Relaxed structures: ZrTiPt2Si2

Films of ZrTiPt2Si2 with (010) faces were cut to different thicknesses. Each has the bulk's composition, and bare surfaces. Indices refer to the conventional cell of the ordered crystal (Pmc21). The in-plane lattice was held at the bulk's, and all atoms relaxed.

The (010) surface of ZrTiPt2Si2 (Pmc21), 7.4 Å film, relaxed in r2SCAN:
12
Lattice="6.5088 0 0 0 3.8531 0 0 0 19.2938" pbc="T T F"
Zr 0.203 0 6.607
Si 4.639 1.927 6.783
Pt 2.228 1.927 7.382
Pt 4.278 0 8.287
Si 1.808 0 8.786
Ti 6.37 1.927 9.051
Ti 3.116 1.927 10.243
Si 5.062 0 10.507
Pt 1.023 0 11.007
Pt 5.483 1.927 11.912
Si 1.385 1.927 12.511
Zr 3.458 0 12.686

The (010) surface of ZrTiPt2Si2 (Pmc21), 7.4 Å film, relaxed in PBEsol:
12
Lattice="6.4596 0 0 0 3.8338 0 0 0 19.2938" pbc="T T F"
Zr 0.211 0 6.626
Si 4.616 1.917 6.78
Pt 2.213 1.917 7.4
Pt 4.234 0 8.271
Si 1.789 0 8.806
Ti 6.316 1.917 9.048
Ti 3.086 1.917 10.246
Si 5.018 0 10.488
Pt 1.005 0 11.023
Pt 5.442 1.917 11.894
Si 1.386 1.917 12.514
Zr 3.441 0 12.668

The (010) surface of ZrTiPt2Si2 (Pmc21), 14.9 Å film, relaxed in r2SCAN:
24
Lattice="6.5088 0 0 0 3.8531 0 0 0 26.7232" pbc="T T F"
Zr 0.179 0 6.576
Si 4.635 1.927 6.772
Pt 2.215 1.927 7.384
Pt 4.259 0 8.262
Si 1.773 0 8.752
Ti 6.303 1.927 9.099
Ti 3.164 1.927 10.204
Si 4.981 0 10.516
Pt 0.958 0 10.972
Pt 5.576 1.927 11.964
Si 1.565 1.927 12.349
Zr 3.445 0 12.782
Zr 0.191 0 13.942
Si 4.82 1.927 14.375
Pt 2.321 1.927 14.76
Pt 4.212 0 15.751
Si 1.727 0 16.207
Ti 6.419 1.927 16.519
Ti 3.048 1.927 17.625
Si 5.027 0 17.972
Pt 1.005 0 18.461
Pt 5.47 1.927 19.34
Si 1.381 1.927 19.951
Zr 3.433 0 20.147

The (010) surface of ZrTiPt2Si2 (Pmc21), 14.9 Å film, relaxed in PBEsol:
24
Lattice="6.4596 0 0 0 3.8338 0 0 0 26.7232" pbc="T T F"
Zr 0.19 0 6.607
Si 4.617 1.917 6.79
Pt 2.202 1.917 7.404
Pt 4.224 0 8.27
Si 1.761 0 8.779
Ti 6.263 1.917 9.112
Ti 3.125 1.917 10.216
Si 4.934 0 10.521
Pt 0.947 0 10.995
Pt 5.525 1.917 11.956
Si 1.552 1.917 12.365
Zr 3.419 0 12.788
Zr 0.189 0 13.935
Si 4.782 1.917 14.358
Pt 2.295 1.917 14.767
Pt 4.177 0 15.728
Si 1.704 0 16.203
Ti 6.354 1.917 16.507
Ti 3.033 1.917 17.612
Si 4.991 0 17.944
Pt 0.994 0 18.453
Pt 5.432 1.917 19.319
Si 1.387 1.917 19.933
Zr 3.42 0 20.117

The (010) surface of ZrTiPt2Si2 (Pmc21), 22.3 Å film, relaxed in r2SCAN:
36
Lattice="6.5088 0 0 0 3.8531 0 0 0 34.1527" pbc="T T F"
Zr 0.17 0 6.565
Si 4.633 1.927 6.763
Pt 2.212 1.927 7.375
Pt 4.249 0 8.252
Si 1.765 0 8.74
Ti 6.298 1.927 9.087
Ti 3.156 1.927 10.192
Si 4.974 0 10.505
Pt 0.948 0 10.96
Pt 5.569 1.927 11.952
Si 1.56 1.927 12.339
Zr 3.436 0 12.769
Zr 0.187 0 13.922
Si 4.815 1.927 14.358
Pt 2.308 1.927 14.751
Pt 4.211 0 15.717
Si 1.721 0 16.183
Ti 6.368 1.927 16.542
Ti 3.114 1.927 17.611
Si 4.975 0 17.969
Pt 0.956 0 18.436
Pt 5.562 1.927 19.402
Si 1.56 1.927 19.795
Zr 3.441 0 20.231
Zr 0.181 0 21.384
Si 4.814 1.927 21.814
Pt 2.315 1.927 22.2
Pt 4.203 0 23.193
Si 1.719 0 23.648
Ti 6.411 1.927 23.961
Ti 3.044 1.927 25.065
Si 5.02 0 25.413
Pt 0.994 0 25.9
Pt 5.467 1.927 26.778
Si 1.379 1.927 27.39
Zr 3.424 0 27.587

The (010) surface of ZrTiPt2Si2 (Pmc21), 22.3 Å film, relaxed in PBEsol:
36
Lattice="6.4596 0 0 0 3.8338 0 0 0 34.1527" pbc="T T F"
Zr 0.185 0 6.608
Si 4.617 1.917 6.789
Pt 2.202 1.917 7.41
Pt 4.216 0 8.269
Si 1.755 0 8.78
Ti 6.258 1.917 9.112
Ti 3.118 1.917 10.215
Si 4.927 0 10.52
Pt 0.939 0 10.996
Pt 5.521 1.917 11.957
Si 1.55 1.917 12.367
Zr 3.412 0 12.787
Zr 0.186 0 13.928
Si 4.78 1.917 14.356
Pt 2.288 1.917 14.769
Pt 4.178 0 15.714
Si 1.698 0 16.187
Ti 6.308 1.917 16.543
Ti 3.078 1.917 17.609
Si 4.928 0 17.966
Pt 0.948 0 18.439
Pt 5.518 1.917 19.384
Si 1.55 1.917 19.797
Zr 3.416 0 20.225
Zr 0.182 0 21.366
Si 4.779 1.917 21.785
Pt 2.291 1.917 22.196
Pt 4.169 0 23.157
Si 1.698 0 23.633
Ti 6.348 1.917 23.937
Ti 3.028 1.917 25.041
Si 4.985 0 25.373
Pt 0.986 0 25.883
Pt 5.432 1.917 26.742
Si 1.387 1.917 27.364
Zr 3.414 0 27.545
